Relaxed structures: CaMgLaAg

In CaMgLaAg, one Mg atom in 8 was replaced by Li, Cd or In. All runs used one cell of 32 atoms, in which the atoms and the lattice relaxed.

CaMgLaAg (P4mm), relaxed in r2SCAN:
{"group": "P4mm", "cell": {"a": 3.81, "c": 7.927}, "sites": [["Ag", "1b", 0.5, 0.5, 0.7727], ["Ca", "1a", 0, 0, 0.996], ["La", "1a", 0, 0, 0.5367], ["Mg", "1b", 0.5, 0.5, 0.2617]]}

CaMgLaAg (P4mm), relaxed in PBEsol:
{"group": "P4mm", "cell": {"a": 3.752, "c": 7.824}, "sites": [["Ag", "1b", 0.5, 0.5, 0.7719], ["Ca", "1a", 0, 0, 0.9953], ["La", "1a", 0, 0, 0.5372], ["Mg", "1b", 0.5, 0.5, 0.2626]]}

CaMgLaAg (P4mm), relaxed in HSE06:
{"group": "P4mm", "cell": {"a": 3.88, "c": 7.814}, "sites": [["Ag", "1b", 0.5, 0.5, 0.7659], ["Ca", "1a", 0, 0, 0.0024], ["La", "1a", 0, 0, 0.5323], ["Mg", "1b", 0.5, 0.5, 0.2664]]}

CaMgLaAg (P4mm), relaxed in HSE12s:
{"group": "P4mm", "cell": {"a": 3.891, "c": 7.847}, "sites": [["Ag", "1b", 0.5, 0.5, 0.7676], ["Ca", "1a", 0, 0, 0.0027], ["La", "1a", 0, 0, 0.5303], ["Mg", "1b", 0.5, 0.5, 0.2665]]}

Li substituting for Mg in CaMgLaAg (P4mm), 1 in 8, relaxed in r2SCAN:
{"group": "I4mm", "cell": {"a": 10.781, "c": 15.835}, "sites": [["Ag", "2a", 0, 0, 0.1173], ["Ag", "2a", 0, 0, 0.6188], ["Ag", "4b", 0, 0.5, 0.1107], ["Ag", "8c", 0.2498, 0.2498, 0.1138], ["Ca", "8d", 0, 0.2486, 0.5011], ["Ca", "8d", 0, 0.2487, 0.0024], ["La", "8d", 0, 0.2517, 0.2318], ["La", "8d", 0, 0.2534, 0.7313], ["Li", "2a", 0, 0, 0.3679], ["Mg", "2a", 0, 0, 0.8663], ["Mg", "4b", 0, 0.5, 0.3713], ["Mg", "8c", 0.2476, 0.2476, 0.869]]}

Li substituting for Mg in CaMgLaAg (P4mm), 1 in 8, relaxed in PBEsol:
{"group": "I4mm", "cell": {"a": 10.603, "c": 15.658}, "sites": [["Ag", "2a", 0, 0, 0.1159], ["Ag", "2a", 0, 0, 0.6174], ["Ag", "4b", 0, 0.5, 0.1124], ["Ag", "8c", 0.25, 0.25, 0.1141], ["Ca", "8d", 0, 0.2487, 0.5015], ["Ca", "8d", 0, 0.2493, 0.0028], ["La", "8d", 0, 0.2505, 0.2316], ["La", "8d", 0, 0.2525, 0.731], ["Li", "2a", 0, 0, 0.3683], ["Mg", "2a", 0, 0, 0.867], ["Mg", "4b", 0, 0.5, 0.37], ["Mg", "8c", 0.248, 0.248, 0.8686]]}

Li substituting for Mg in CaMgLaAg (P4mm), 1 in 8, relaxed in HSE06:
{"group": "I4mm", "cell": {"a": 10.946, "c": 15.706}, "sites": [["Ag", "2a", 0, 0, 0.1186], ["Ag", "2a", 0, 0, 0.6212], ["Ag", "4b", 0, 0.5, 0.1158], ["Ag", "8c", 0.2496, 0.2496, 0.1172], ["Ca", "8d", 0, 0.2492, 0.4986], ["Ca", "8d", 0, 0.2493, 0.9995], ["La", "8d", 0, 0.2505, 0.2331], ["La", "8d", 0, 0.2519, 0.7333], ["Li", "2a", 0, 0, 0.3666], ["Mg", "2a", 0, 0, 0.8651], ["Mg", "4b", 0, 0.5, 0.3678], ["Mg", "8c", 0.2482, 0.2482, 0.8667]]}

Cd substituting for Mg in CaMgLaAg (P4mm), 1 in 8, relaxed in r2SCAN:
{"group": "I4mm", "cell": {"a": 10.783, "c": 15.746}, "sites": [["Ag", "2a", 0, 0, 0.1109], ["Ag", "2a", 0, 0, 0.617], ["Ag", "4b", 0, 0.5, 0.1141], ["Ag", "8c", 0.25, 0.25, 0.6134], ["Ca", "8d", 0, 0.2455, 0.4989], ["Ca", "8d", 0, 0.2516, 0.003], ["Cd", "2a", 0, 0, 0.3684], ["La", "8d", 0, 0.2467, 0.2341], ["La", "8d", 0, 0.2517, 0.731], ["Mg", "2a", 0, 0, 0.8692], ["Mg", "4b", 0, 0.5, 0.3693], ["Mg", "8c", 0.2459, 0.2459, 0.8695]]}

Cd substituting for Mg in CaMgLaAg (P4mm), 1 in 8, relaxed in PBEsol:
{"group": "I4mm", "cell": {"a": 10.604, "c": 15.579}, "sites": [["Ag", "2a", 0, 0, 0.1099], ["Ag", "2a", 0, 0, 0.6156], ["Ag", "4b", 0, 0.5, 0.1155], ["Ag", "8c", 0.2498, 0.2498, 0.6138], ["Ca", "8d", 0, 0.2462, 0.4997], ["Ca", "8d", 0, 0.252, 0.0032], ["Cd", "2a", 0, 0, 0.3696], ["La", "8d", 0, 0.2457, 0.2334], ["La", "8d", 0, 0.2506, 0.7309], ["Mg", "2a", 0, 0, 0.8698], ["Mg", "4b", 0, 0.5, 0.3679], ["Mg", "8c", 0.2467, 0.2467, 0.869]]}

Cd substituting for Mg in CaMgLaAg (P4mm), 1 in 8, relaxed in HSE06:
{"group": "I4mm", "cell": {"a": 10.961, "c": 15.595}, "sites": [["Ag", "2a", 0, 0, 0.1155], ["Ag", "2a", 0, 0, 0.6213], ["Ag", "4b", 0, 0.5, 0.1161], ["Ag", "8c", 0.2499, 0.2499, 0.1169], ["Ca", "8d", 0, 0.2456, 0.4968], ["Ca", "8d", 0, 0.2509, 0.9996], ["Cd", "2a", 0, 0, 0.364], ["La", "8d", 0, 0.2487, 0.2353], ["La", "8d", 0, 0.252, 0.7336], ["Mg", "2a", 0, 0, 0.8657], ["Mg", "4b", 0, 0.5, 0.3678], ["Mg", "8c", 0.2468, 0.2468, 0.8671]]}

In substituting for Mg in CaMgLaAg (P4mm), 1 in 8, relaxed in r2SCAN:
{"group": "I4mm", "cell": {"a": 10.766, "c": 15.803}, "sites": [["Ag", "2a", 0, 0, 0.1061], ["Ag", "2a", 0, 0, 0.6141], ["Ag", "4b", 0, 0.5, 0.1161], ["Ag", "8c", 0.2494, 0.2494, 0.6132], ["Ca", "8d", 0, 0.2461, 0.4994], ["Ca", "8d", 0, 0.2529, 0.003], ["In", "2a", 0, 0, 0.3702], ["La", "8d", 0, 0.245, 0.2341], ["La", "8d", 0, 0.2503, 0.7314], ["Mg", "2a", 0, 0, 0.8715], ["Mg", "4b", 0, 0.5, 0.3677], ["Mg", "8c", 0.2466, 0.2466, 0.8695]]}

In substituting for Mg in CaMgLaAg (P4mm), 1 in 8, relaxed in PBEsol:
{"group": "I4mm", "cell": {"a": 10.592, "c": 15.619}, "sites": [["Ag", "2a", 0, 0, 0.1046], ["Ag", "2a", 0, 0, 0.6112], ["Ag", "4b", 0, 0.5, 0.1191], ["Ag", "8c", 0.2492, 0.2492, 0.6138], ["Ca", "8d", 0, 0.2477, 0.5002], ["Ca", "8d", 0, 0.2538, 0.003], ["In", "2a", 0, 0, 0.3718], ["La", "8d", 0, 0.2431, 0.2331], ["La", "8d", 0, 0.2478, 0.7315], ["Mg", "2a", 0, 0, 0.8733], ["Mg", "4b", 0, 0.5, 0.3652], ["Mg", "8c", 0.2479, 0.2479, 0.869]]}

In substituting for Mg in CaMgLaAg (P4mm), 1 in 8, relaxed in HSE06:
{"group": "I4mm", "cell": {"a": 10.951, "c": 15.616}, "sites": [["Ag", "2a", 0, 0, 0.1118], ["Ag", "2a", 0, 0, 0.6185], ["Ag", "4b", 0, 0.5, 0.1171], ["Ag", "8c", 0.2496, 0.2496, 0.6165], ["Ca", "8d", 0, 0.2452, 0.4969], ["Ca", "8d", 0, 0.252, 0.9998], ["In", "2a", 0, 0, 0.3657], ["La", "8d", 0, 0.2482, 0.2357], ["La", "8d", 0, 0.2516, 0.7338], ["Mg", "2a", 0, 0, 0.8673], ["Mg", "4b", 0, 0.5, 0.3672], ["Mg", "8c", 0.2468, 0.2468, 0.8674]]}

In substituting for Mg in CaMgLaAg (P4mm), 1 in 8, relaxed in HSE12s:
{"group": "I4mm", "cell": {"a": 10.984, "c": 15.675}, "sites": [["Ag", "2a", 0, 0, 0.1109], ["Ag", "2a", 0, 0, 0.617], ["Ag", "4b", 0, 0.5, 0.1168], ["Ag", "8c", 0.2495, 0.2495, 0.6156], ["Ca", "8d", 0, 0.2454, 0.4967], ["Ca", "8d", 0, 0.2521, 0.9996], ["In", "2a", 0, 0, 0.3661], ["La", "8d", 0, 0.2477, 0.2367], ["La", "8d", 0, 0.251, 0.7349], ["Mg", "2a", 0, 0, 0.8676], ["Mg", "4b", 0, 0.5, 0.3668], ["Mg", "8c", 0.2469, 0.2469, 0.8673]]}
